Relaxed structures: Hg2SO4

In Hg2SO4, a fraction x of the S atoms was replaced by Te. Every composition used one cell of 14 atoms with 2 of these sites, and the atoms and the lattice relaxed.

Hg4TeSO8 (P2), relaxed in rev-vdW-DF2 (VASP):
{"group": "P2", "cell": {"a": 6.449, "b": 4.614, "c": 8.623, "beta": 91.67}, "sites": [["Hg", "2e", 0.1851, 0.943, 0.7416], ["Hg", "2e", 0.1988, 0.0555, 0.2129], ["O", "2e", 0.2541, 0.3355, 0.4876], ["O", "2e", 0.3068, 0.6232, 0.9944], ["O", "2e", 0.4928, 0.7919, 0.6687], ["O", "2e", 0.4989, 0.2564, 0.8575], ["S", "1c", 0.5, 0.4536, 0], ["Te", "1d", 0.5, 0.5354, 0.5]]}

Hg2TeO4 (P2/c), relaxed in rev-vdW-DF2 (VASP):
{"group": "P2/c", "cell": {"a": 6.582, "b": 5.004, "c": 8.149, "beta": 90.62}, "sites": [["Hg", "4g", 0.1939, 0.0412, 0.0094], ["O", "4g", 0.2586, 0.3319, 0.7493], ["O", "4g", 0.4994, 0.2391, 0.0731], ["Te", "2f", 0.5, 0.4831, 0.25]]}
